Relaxed structures from a DFT study of interstitial N in GaAs (F-43m)

They can include metastable forms, forms that only their symmetry keeps from distorting, and reference structures, such as a clean host or a free molecule. Many lattices were held, and may come from another functional.

A supercell with the defect (108 As, 108 Ga and 1 N atoms, charge -1), relaxed in r2SCAN:
217
Lattice="0 17.0155 0 -17.0155 0 0 0 0 17.0155" pbc="T T T"
Ga -8.513 2.827 0.003
Ga -14.152 2.887 0.04
Ga -11.327 5.689 0.005
Ga -5.687 5.672 0.003
Ga -0.002 5.672 0.002
Ga -14.177 8.501 0.007
Ga -8.482 8.5 0.004
Ga -2.85 8.493 0.007
Ga -11.294 11.277 0.001
Ga -0.012 11.306 0.012
Ga -5.668 11.356 -0.001
Ga -8.52 14.184 -0.001
Ga -14.166 13.972 0.081
As -1.277 15.635 1.277
As -9.938 1.408 1.422
As -4.241 1.415 1.41
As -7.088 4.239 1.423
As -12.741 4.3 1.448
As -1.427 4.266 1.427
As -15.6 7.088 1.427
As -9.906 7.095 1.428
As -4.268 7.083 1.427
As -12.749 9.903 1.433
As -7.084 9.938 1.423
As -1.433 9.9 1.433
As -9.93 12.755 1.419
As -4.24 12.777 1.413
As -12.808 15.575 1.391
As -7.092 15.598 1.416
As -15.577 1.506 1.476
As -15.615 12.654 1.503
Ga -2.749 16.997 2.749
Ga -14.187 0.004 2.825
Ga -11.342 2.839 2.842
Ga -5.663 2.82 2.836
Ga -8.5 5.664 2.84
Ga -2.843 5.673 2.843
Ga -11.331 8.501 2.85
Ga -5.673 8.515 2.84
Ga -2.835 11.349 2.835
Ga -8.505 11.356 2.84
Ga -17.008 14.191 2.806
Ga -11.368 14.185 2.817
Ga -5.661 14.186 2.832
Ga -8.512 17.013 2.836
Ga -17.01 2.88 2.87
Ga -14.173 5.696 2.861
Ga -0.006 8.493 2.85
Ga -14.173 11.28 2.89
As -1.41 1.415 4.241
As -1.413 12.777 4.24
As -15.597 15.596 4.248
As -9.935 15.589 4.247
As -4.206 15.611 4.206
As -12.761 1.412 4.252
As -7.087 1.41 4.253
As -4.256 4.246 4.256
As -15.59 4.279 4.281
As -9.919 4.251 4.261
As -12.751 7.102 4.28
As -7.088 7.091 4.257
As -1.427 7.083 4.269
As -15.605 9.889 4.293
As -9.919 9.933 4.26
As -4.256 9.933 4.256
As -12.763 12.756 4.258
As -7.083 12.772 4.255
Ga -5.644 17.008 5.644
Ga -17.013 -0.001 5.668
Ga -14.178 2.83 5.674
Ga -8.502 2.83 5.673
Ga -2.836 2.82 5.663
Ga -11.337 5.668 5.679
Ga -5.671 5.67 5.671
Ga -0.003 5.672 5.687
Ga -14.173 8.505 5.706
Ga -8.506 8.51 5.674
Ga -2.84 8.515 5.674
Ga -11.338 11.352 5.678
Ga -5.673 11.351 5.673
Ga 0.001 11.356 5.668
Ga -14.18 14.182 5.672
Ga -8.509 14.183 5.671
Ga -2.832 14.186 5.661
Ga -11.344 17.011 5.672
As -15.598 1.413 7.094
As -9.921 1.412 7.087
As -4.253 1.41 7.087
As -12.755 4.247 7.09
As -1.423 4.239 7.088
As -7.09 4.253 7.09
As -15.598 7.081 7.091
As -9.924 7.094 7.094
As -4.257 7.091 7.088
As -12.758 9.944 7.106
As -7.091 9.931 7.091
As -1.423 9.938 7.084
As -15.598 12.768 7.096
As -9.927 12.77 7.098
As -4.255 12.772 7.084
As -12.764 15.598 7.096
As -7.072 15.6 7.073
As -1.416 15.598 7.092
Ga -14.18 0.001 8.523
Ga -11.34 2.825 8.507
Ga -5.673 2.83 8.502
Ga -0.003 2.827 8.513
Ga -14.174 5.673 8.496
Ga -8.508 5.672 8.509
Ga -2.84 5.664 8.5
Ga -11.341 8.517 8.511
Ga -5.674 8.51 8.506
Ga -0.004 8.5 8.482
Ga -14.175 11.367 8.528
Ga -8.509 11.35 8.509
Ga -2.84 11.356 8.505
Ga -11.348 14.184 8.525
Ga -5.671 14.183 8.509
Ga 0.001 14.184 8.52
Ga -8.5 17.009 8.5
Ga -2.836 17.013 8.512
As -12.751 1.417 9.929
As -7.086 1.412 9.921
As -1.422 1.408 9.938
As -9.921 4.247 9.921
As -15.602 4.277 9.902
As -4.261 4.251 9.919
As -12.754 7.084 9.917
As -7.094 7.094 9.924
As -1.428 7.095 9.906
As -15.59 9.888 9.89
As -9.93 9.938 9.93
As -4.26 9.933 9.919
As -7.097 12.77 9.927
As -1.418 12.755 9.93
As -15.595 15.594 9.944
As -9.926 15.61 9.926
As -4.247 15.589 9.935
As -12.779 12.798 9.965
Ga -8.507 2.825 11.341
Ga -2.842 2.839 11.342
Ga -14.171 2.873 11.301
Ga -11.336 5.67 11.337
Ga -5.679 5.668 11.337
Ga -0.005 5.689 11.327
Ga -14.174 8.497 11.336
Ga -8.511 8.517 11.341
Ga -2.85 8.501 11.331
Ga -0.001 11.277 11.294
Ga -11.349 11.36 11.35
Ga -5.677 11.352 11.338
Ga -8.524 14.184 11.348
Ga -5.672 17.011 11.344
Ga -14.192 14.216 11.432
Ga -2.817 14.185 11.368
Ga -17.013 17.006 11.363
Ga -11.379 16.975 11.379
As -15.64 1.525 12.692
As -1.448 4.3 12.741
As -1.433 9.903 12.749
As -15.621 12.658 12.704
As -9.929 1.417 12.751
As -4.252 1.412 12.761
As -7.089 4.246 12.755
As -12.755 4.264 12.755
As -15.598 7.089 12.758
As -9.917 7.084 12.754
As -4.28 7.102 12.751
As -12.753 9.909 12.753
As -7.106 9.945 12.758
As -9.965 12.798 12.779
As -4.258 12.756 12.763
As -7.096 15.598 12.764
As -1.39 15.575 12.808
As -12.873 15.724 12.873
Ga -8.523 0.001 14.18
Ga -2.825 0.004 14.188
Ga -5.674 2.83 14.178
Ga -11.302 2.873 14.171
Ga -0.04 2.887 14.152
Ga -14.18 5.671 14.18
Ga -8.496 5.673 14.174
Ga -2.861 5.696 14.173
Ga -11.336 8.497 14.174
Ga -5.706 8.505 14.173
Ga -0.007 8.501 14.177
Ga -14.174 11.317 14.174
Ga -2.89 11.28 14.174
Ga -8.528 11.367 14.175
Ga -0.08 13.972 14.166
Ga -11.433 14.216 14.192
Ga -5.672 14.182 14.18
Ga -14.331 0.308 14.33
As -15.224 14.969 15.224
As -7.094 1.413 15.598
As -12.692 1.524 15.64
As -1.476 1.506 15.578
As -15.6 4.257 15.6
As -9.902 4.277 15.602
As -4.281 4.279 15.59
As -12.757 7.089 15.598
As -7.092 7.081 15.598
As -1.427 7.088 15.6
As -15.599 9.908 15.599
As -9.89 9.889 15.59
As -4.293 9.889 15.605
As -12.704 12.658 15.621
As -1.503 12.654 15.615
As -7.095 12.768 15.599
As -9.944 15.594 15.595
As -4.248 15.596 15.597
N -15.617 16.727 15.613
Ga -16.889 0.213 16.889
Ga -5.668 -0.001 17.013
Ga -2.87 2.88 17.01
Ga -2.806 14.191 17.008
Ga -11.363 17.005 17.013

A supercell with the defect (32 As, 32 Ga and 1 N atoms, charge -1), relaxed in HSE06 with r2SCAN's correction to the forces for the k-mesh:
65
Lattice="0 11.3332 0 -11.3332 0 0 0 0 11.3332" pbc="T T T"
Ga -2.86 2.831 0.005
Ga -5.609 5.637 0.003
Ga -0.018 5.633 0.019
Ga -2.818 8.524 0.003
Ga -5.684 11.317 0.006
Ga -8.473 2.885 0.054
Ga -8.484 8.298 0.082
As -1.285 9.965 1.285
As -4.253 1.397 1.422
As -1.439 4.229 1.439
As -4.24 7.106 1.421
As -7.124 9.889 1.4
As -9.894 1.482 1.467
As -7.049 4.291 1.459
As -9.944 6.999 1.5
Ga -8.506 -0.001 2.836
Ga -5.66 2.823 2.845
Ga -2.839 5.681 2.839
Ga -5.677 8.514 2.837
Ga -0.002 8.524 2.818
Ga -2.764 11.308 2.764
Ga -0.005 2.832 2.861
Ga -8.485 5.664 2.902
As -7.064 1.396 4.248
As -9.908 4.227 4.244
As -1.421 7.106 4.24
As -4.212 9.925 4.212
As -1.421 1.397 4.253
As -4.254 4.26 4.255
As -7.094 7.132 4.295
As -9.916 9.915 4.264
Ga -8.485 2.834 5.639
Ga -0.003 5.637 5.609
Ga -2.844 2.823 5.66
Ga -5.672 5.687 5.671
Ga -2.837 8.513 5.676
Ga -5.674 11.278 5.674
Ga -0.006 11.317 5.684
Ga -8.51 8.545 5.756
As -9.969 1.51 7.025
As -1.458 4.291 7.05
As -9.935 6.995 7.029
As -4.248 1.396 7.064
As -7.072 4.239 7.072
As -4.295 7.132 7.094
As -1.401 9.889 7.123
As -7.182 10.054 7.183
Ga -2.837 -0.001 8.506
Ga -5.638 2.835 8.484
Ga -0.053 2.886 8.474
Ga -8.497 5.643 8.497
Ga -2.901 5.664 8.485
Ga -0.084 8.3 8.484
Ga -5.756 8.545 8.51
Ga -8.655 0.303 8.656
As -9.524 9.276 9.523
As -1.466 1.481 9.894
As -9.922 4.241 9.923
As -4.243 4.226 9.908
As -7.027 6.994 9.935
As -1.5 6.999 9.945
As -4.264 9.915 9.916
N -9.924 11.02 9.933
As -7.023 1.512 9.968
Ga -11.199 0.191 11.2

A supercell with the defect (32 As, 32 Ga and 1 N atoms, charge -1), relaxed in PBEsol with r2SCAN's correction to the forces for the k-mesh:
65
Lattice="0 11.3667 0 -11.3667 0 0 0 0 11.3667" pbc="T T T"
Ga -2.85 2.803 0.005
Ga -5.593 5.633 0.009
Ga -0.025 5.646 0.016
Ga -8.531 8.274 0.049
Ga -2.832 8.557 0.01
Ga -5.717 11.352 -0.001
Ga -8.493 2.912 0.062
As -1.277 10.004 1.274
As -4.274 1.391 1.426
As -1.451 4.236 1.439
As -4.256 7.134 1.432
As -7.187 9.911 1.362
As -9.922 1.499 1.47
As -7.066 4.316 1.474
As -9.99 7.011 1.513
Ga -2.85 5.697 2.845
Ga -5.725 8.554 2.818
Ga -0.013 8.556 2.825
Ga -2.769 11.34 2.765
Ga -8.539 11.363 2.83
Ga -5.683 2.825 2.857
Ga -0.007 2.85 2.871
Ga -8.507 5.69 2.925
As -4.243 9.954 4.201
As -7.087 1.383 4.261
As -1.429 1.404 4.263
As -9.933 4.237 4.267
As -4.271 4.273 4.265
As -1.422 7.121 4.251
As -7.123 7.176 4.316
As -9.947 9.944 4.275
Ga -11.361 5.66 5.635
Ga -8.51 2.824 5.66
Ga -2.854 2.835 5.675
Ga -5.695 5.71 5.678
Ga -2.872 8.527 5.665
Ga -5.704 11.291 5.702
Ga -0.017 11.344 5.693
Ga -8.55 8.578 5.794
As -4.269 1.405 7.074
As -10.016 1.501 7.056
As -7.098 4.256 7.082
As -1.467 4.312 7.069
As -9.98 7.036 7.078
As -4.32 7.157 7.112
As -1.447 9.921 7.114
As -7.23 10.092 7.243
Ga -2.866 -0.001 8.52
Ga -5.633 2.872 8.493
Ga -0.063 2.9 8.5
Ga -8.523 5.66 8.52
Ga -2.91 5.694 8.504
Ga -0.137 8.366 8.51
Ga -5.782 8.566 8.544
Ga -8.649 0.355 8.703
As -9.53 9.282 9.485
As -1.447 1.445 9.914
As -4.218 4.229 9.936
As -4.284 9.944 9.945
As -7.013 1.57 10.001
As -9.954 4.255 9.951
As -7.027 6.983 9.967
As -1.515 7.026 9.982
N -9.736 11.018 10.124
Ga -11.183 0.168 11.224
